Cubic BaRa3F8 from first principles

BaRa3F8 was modelled from RaF2 (Fm-3m) by replacing 25% of the Ra by Ba in an ordered pattern.

Method
We optimised the atoms and lattice with plane-wave HSE06 in our DFT code, keeping the symmetry. For comparison we relaxed it with r2SCAN (our DFT code), the machine-learned potential PET-MAD-S 1.6 and r2SCAN+D3(BJ) (our DFT code).

Computing times, on virtual CPUs of a shared AMD EPYC server
Method | k-points | One run
HSE06 (our DFT code) | 4×4×4 | 76 s on 4 CPUs
r2SCAN (our DFT code) | 4×4×4 | 27 s on 1 CPU
r2SCAN+D3(BJ) (our DFT code) | 4×4×4 | 24 s on 1 CPU
HISS (our DFT code) | 3×3×3 | 52 s on 2 CPUs
HSE06+BSE (VASP) | 3×3×3 | not given
PET-MAD-S 1.6 | n/a | under 1 s on 1 CPU
One run is the wall time to compute the 12-atom cell from scratch, at fixed geometry with those k-points, plus any analysis of its bands, orbitals and charges, which differs between methods. Semilocal runs correct the energies, forces and stresses of HISS (our DFT code) for a coarse k-mesh, and a single run's time leaves them out. The time of a method with +BSE in its name includes its semilocal bands and screening, but not the run whose gap it borrows.

Spin-orbit coupling is left out of the properties listed below, though the crystal holds Ra.

Properties
Property | HSE06 | r2SCAN | PET-MAD-S 1.6 | r2SCAN+D3(BJ)
Band gap (eV) | 7.99 | 6.71 | n/a | 6.74
Volume per atom (Å³) | 21.36 | 21.25 | 21.79 | 21.07
Mean static permittivity | n/a | n/a | n/a | 7.6
Bulk modulus (GPa) | 54 | 57 | 54 | n/a
Harmonic-mean electron mass (m_e) | n/a | 0.460 | n/a | 0.460
Harmonic-mean hole mass (m_e) | n/a | 3.34 | n/a | 3.29
Mean electronic permittivity | n/a | n/a | n/a | 2.30
Shear modulus (GPa) | 23 | 23 | 23 | n/a
Debye temperature from elasticity (K) | 231 | 230 | 231 | n/a

In HSE06 the gap is indirect. Excitons were added by the Bethe-Salpeter equation (HSE06+BSE, in VASP), on PBEsol bands moved rigidly to the gap of HSE06. The equation's k-mesh and limited bands can put its refractive index 5% off, or 10% near the absorption edge. HSE06's gap is often 1 to 3 eV too narrow in a wide-gap crystal, and about 1 eV in a thin film, which puts the excitons too low by as much, and an index up to 15% too high. In HSE06+BSE, the mean refractive index at 589 nm is 1.61.

Stability
At 0 K, PBEsol in our DFT code finds no imaginary vibration at the zone centre.

Structure
Cubic, Pm-3m (No. 221), with a = 6.352 Å
F 8g (0.247, 0.247, 0.247)
Ba 1a (0, 0, 0)
Ra 3c (0, 1/2, 1/2)

Ba has 8 F at 2.71 Å; Ra has 8 F at 2.76 Å.